Relaxed structures: Zr3TiMoC5

One point defect at a time was put into Zr3TiMoC5: Mo-on-Zr antisite (site 1 of 3); B interstitial. The perfect cell has 30 atoms. Its lattice was held, and the atoms relaxed.

A neutral Mo-on-Zr antisite (site 1 of 3) in Zr3TiMoC5 (Cm), 30-atom cell, relaxed in PBEsol:
30
Lattice="0 5.539 0 -4.797 2.7695 0 0 -1.8463 13.0686" pbc="T T T"
Zr -1.604 0.921 1.221
Zr -3.198 3.699 1.216
Zr -4.792 6.46 1.221
C -3.198 1.847 2.62
C 0 1.847 2.62
C -1.598 4.616 2.62
Zr -0.001 0 3.983
Zr -1.598 2.769 3.983
Zr -3.197 5.541 3.99
C -3.198 3.693 5.341
C -1.599 0.925 5.408
C 0 3.694 5.405
Mo -3.204 1.976 6.597
Mo -4.692 4.561 6.594
Mo -1.698 4.551 6.594
C -4.753 2.794 7.814
C -1.642 2.794 7.814
C -3.198 5.491 7.81
Zr -1.599 0.92 9.093
Zr 0 3.69 9.097
Mo -3.198 3.687 9.344
C -3.198 1.914 10.463
C -4.736 4.579 10.463
C -1.66 4.579 10.463
Ti -0.014 -0.008 11.71
Ti -1.585 2.761 11.71
Ti -3.198 5.554 11.709
C -1.6 0.923 12.901
C -3.198 3.692 12.924
C -4.796 6.462 12.901

A neutral B interstitial in Zr3TiMoC5 (Cm), 30-atom cell, relaxed in PBEsol:
31
Lattice="0 5.539 0 -4.7969 2.7695 0 0 -1.8463 13.0686" pbc="T T T"
Zr -1.599 1.001 1.278
Zr -3.182 3.743 1.279
Zr -0.016 3.743 1.279
C -3.204 1.903 2.646
C -4.791 4.672 2.646
C -1.599 4.684 2.645
Zr -0.005 0.064 3.995
Zr -1.599 2.824 3.982
Zr -3.193 5.603 3.995
C -1.599 0.985 5.4
C -3.197 3.753 5.364
C -0.001 3.753 5.364
Mo -3.281 1.96 6.582
Mo -1.599 4.57 6.583
Mo -4.714 4.73 6.582
C -4.769 2.812 7.763
C -1.599 2.862 7.765
C -3.226 5.582 7.763
Zr -1.599 0.983 8.917
Zr -3.199 3.751 9.174
Zr -4.796 6.52 9.174
C -3.05 1.82 10.581
C -0.147 1.82 10.581
C -1.599 4.848 10.584
B -1.599 0.979 11.213
Ti -4.587 2.707 11.8
Ti -1.599 3.067 11.801
Ti -3.407 5.477 11.8
C -1.599 0.982 12.833
C 0 -1.787 12.996
C -3.198 3.752 12.996
